Nb2FeNiSn2 (I-42d)

Nb2FeNiSn2 was modelled from Nb2FePtSn2 (I-42d) by replacing Pt by Ni.

How was it computed?
We optimised the atoms and lattice with plane-wave HSE06 in our DFT code, keeping the symmetry. We then ran G0W0@HSE06 (VASP) on the result. For comparison we relaxed it with r2SCAN (our DFT code).

Computing times, on virtual CPUs of a shared AMD EPYC server
Method | k-points | One run
HSE06 (our DFT code) | 4×4×4 | 2.4 min on 2 CPUs
r2SCAN (our DFT code) | 6×6×6 | 1.8 min on 1 CPU
DD-r2SCANH (our DFT code) | 3×3×3 | 58 s on 2 CPUs
G0W0@HSE06 (VASP) | 2×2×2 | not given
evGW@r2SCAN (VASP) | 2×2×2 | not given
One run is the wall time to compute the 12-atom cell from scratch, at fixed geometry with those k-points, plus any analysis of its bands, orbitals and charges, which differs between methods. One run of DD-r2SCANH (our DFT code) leaves out the run for its permittivity. Semilocal runs correct the energies, forces and stresses of HSE06 (our DFT code) for a coarse k-mesh, and a single run's time leaves them out.

The G0W0@HSE06 gap is rough, as its basis and k-mesh aren't fully converged. The properties listed below are for a state with no moment on Fe or Ni.

Where are the atoms?
The crystal is tetragonal (I-42d). Its primitive cell in extended XYZ format, in Å:
12
Lattice="-2.9612 2.9612 5.9157 2.9612 -2.9612 5.9157 2.9612 2.9612 -5.9157" pbc="T T T"
Fe 0 2.961 2.958
Fe 0 0 0
Nb 1.481 1.575 4.437
Nb 1.575 -1.481 7.395
Nb 1.481 1.387 -1.479
Nb 1.387 4.442 1.479
Sn 1.481 -1.436 4.437
Sn 1.525 1.481 1.479
Sn 1.481 4.397 -1.479
Sn 1.436 1.481 7.395
Ni 2.961 0 2.958
Ni 0 0 5.916

What is known of its stability?
At 0 K, PBEsol in our DFT code finds no imaginary vibration at the zone centre.

What does the calculation predict?
Method | Band gap (eV) | Formation energy (eV/atom) | Volume per atom (Å³) | Bulk modulus (GPa)
HSE06 | 0.64 | −0.109 | 17.29 | 171
G0W0@HSE06 | 0.32 | n/a | n/a | n/a
r2SCAN | 0.54 | −0.229 | 17.58 | 164

In HSE06 the gap is indirect. evGW@r2SCAN tends to overestimate gaps. The self-consistent evGW@r2SCAN in the program VASP gives a band gap of 0.29 eV.